Relaxed structures: IrN2

A uniaxial stress strained IrN2 along [010]. Positive strain is tensile. The atoms and the rest of the lattice relaxed, so that the only stress is the imposed one.

IrN2 (P21/c), -2.4% uniaxial strain along [010], relaxed in HSE06:
{"group": "P2_1/c", "cell": {"a": 4.819, "b": 4.754, "c": 4.86, "beta": 108.14}, "sites": [["Ir", "4e", 0.2325, 0.5, 0.7194], ["N", "4e", 0.184, 0.5955, 0.3002], ["N", "4e", 0.325, 0.0862, 0.6574]]}

IrN2 (P21/c), -2.4% uniaxial strain along [010], relaxed in PBEsol:
{"group": "P2_1/c", "cell": {"a": 4.84, "b": 4.757, "c": 4.879, "beta": 108.34}, "sites": [["Ir", "4e", 0.2335, 0.0003, 0.2204], ["N", "4e", 0.1844, 0.5973, 0.3004], ["N", "4e", 0.3255, 0.0869, 0.658]]}

IrN2 (P21/c), -2.4% uniaxial strain along [010], relaxed in r2SCAN:
{"group": "P2_1/c", "cell": {"a": 4.856, "b": 4.781, "c": 4.896, "beta": 108.18}, "sites": [["Ir", "4e", 0.233, 0.5, 0.7199], ["N", "4e", 0.1844, 0.5967, 0.3003], ["N", "4e", 0.3253, 0.0867, 0.6579]]}

IrN2 (P21/c), -1.2% uniaxial strain along [010], relaxed in HSE06:
{"group": "P2_1/c", "cell": {"a": 4.81, "b": 4.813, "c": 4.851, "beta": 108.05}, "sites": [["Ir", "4e", 0.2324, 0.5002, 0.7196], ["N", "4e", 0.1844, 0.5961, 0.3], ["N", "4e", 0.3247, 0.0865, 0.6578]]}

IrN2 (P21/c), -1.2% uniaxial strain along [010], relaxed in PBEsol:
{"group": "P2_1/c", "cell": {"a": 4.83, "b": 4.815, "c": 4.869, "beta": 108.27}, "sites": [["Ir", "4e", 0.2334, 0.0001, 0.2206], ["N", "4e", 0.1847, 0.5979, 0.3002], ["N", "4e", 0.3252, 0.0872, 0.6584]]}

IrN2 (P21/c), -1.2% uniaxial strain along [010], relaxed in r2SCAN:
{"group": "P2_1/c", "cell": {"a": 4.846, "b": 4.84, "c": 4.886, "beta": 108.1}, "sites": [["Ir", "4e", 0.2329, 0.5002, 0.7201], ["N", "4e", 0.1847, 0.5973, 0.3], ["N", "4e", 0.325, 0.0869, 0.6582]]}

IrN2 (P21/c), +1.2% uniaxial strain along [010], relaxed in HSE06:
{"group": "P2_1/c", "cell": {"a": 4.794, "b": 4.93, "c": 4.835, "beta": 107.89}, "sites": [["Ir", "4e", 0.2321, 0.5005, 0.7199], ["N", "4e", 0.185, 0.597, 0.2996], ["N", "4e", 0.3244, 0.0865, 0.6585]]}

IrN2 (P21/c), +1.2% uniaxial strain along [010], relaxed in PBEsol:
{"group": "P2_1/c", "cell": {"a": 4.812, "b": 4.932, "c": 4.852, "beta": 108.1}, "sites": [["Ir", "4e", 0.2331, 0.5004, 0.7209], ["N", "4e", 0.1854, 0.5987, 0.2997], ["N", "4e", 0.3249, 0.0871, 0.6589]]}

IrN2 (P21/c), +1.2% uniaxial strain along [010], relaxed in r2SCAN:
{"group": "P2_1/c", "cell": {"a": 4.829, "b": 4.957, "c": 4.869, "beta": 107.94}, "sites": [["Ir", "4e", 0.2326, 0.5006, 0.7204], ["N", "4e", 0.1854, 0.598, 0.2997], ["N", "4e", 0.3248, 0.0867, 0.6588]]}

IrN2 (P21/c), +2.4% uniaxial strain along [010], relaxed in HSE06:
{"group": "P2_1/c", "cell": {"a": 4.787, "b": 4.988, "c": 4.827, "beta": 107.8}, "sites": [["Ir", "4e", 0.2319, 0.5007, 0.7201], ["N", "4e", 0.1854, 0.5973, 0.2995], ["N", "4e", 0.3244, 0.0861, 0.6588]]}

IrN2 (P21/c), +2.4% uniaxial strain along [010], relaxed in PBEsol:
{"group": "P2_1/c", "cell": {"a": 4.804, "b": 4.991, "c": 4.843, "beta": 108.01}, "sites": [["Ir", "4e", 0.2329, 0.5006, 0.721], ["N", "4e", 0.1857, 0.5989, 0.2996], ["N", "4e", 0.3249, 0.0867, 0.6591]]}

IrN2 (P21/c), +2.4% uniaxial strain along [010], relaxed in r2SCAN:
{"group": "P2_1/c", "cell": {"a": 4.821, "b": 5.016, "c": 4.861, "beta": 107.85}, "sites": [["Ir", "4e", 0.2324, 0.5009, 0.7206], ["N", "4e", 0.1857, 0.5982, 0.2996], ["N", "4e", 0.3248, 0.0862, 0.6591]]}

IrN2 (P21/c), +2.4% uniaxial strain along [010], other dimensions held, relaxed in HSE06:
{"group": "P2_1/c", "cell": {"a": 4.802, "b": 4.988, "c": 4.843, "beta": 108.02}, "sites": [["Ir", "4e", 0.2319, 0.5008, 0.7202], ["N", "4e", 0.1853, 0.597, 0.2997], ["N", "4e", 0.3242, 0.086, 0.6591]]}

IrN2 (P21/c), +2.4% uniaxial strain along [010], other dimensions held, relaxed in PBEsol:
{"group": "P2_1/c", "cell": {"a": 4.821, "b": 4.991, "c": 4.86, "beta": 108.18}, "sites": [["Ir", "4e", 0.2329, 0.5007, 0.7211], ["N", "4e", 0.1857, 0.5986, 0.2997], ["N", "4e", 0.3248, 0.0865, 0.6594]]}

IrN2 (P21/c), +2.4% uniaxial strain along [010], other dimensions held, relaxed in r2SCAN:
{"group": "P2_1/c", "cell": {"a": 4.837, "b": 5.016, "c": 4.877, "beta": 108.02}, "sites": [["Ir", "4e", 0.2323, 0.5009, 0.7207], ["N", "4e", 0.1857, 0.5979, 0.2997], ["N", "4e", 0.3247, 0.086, 0.6593]]}
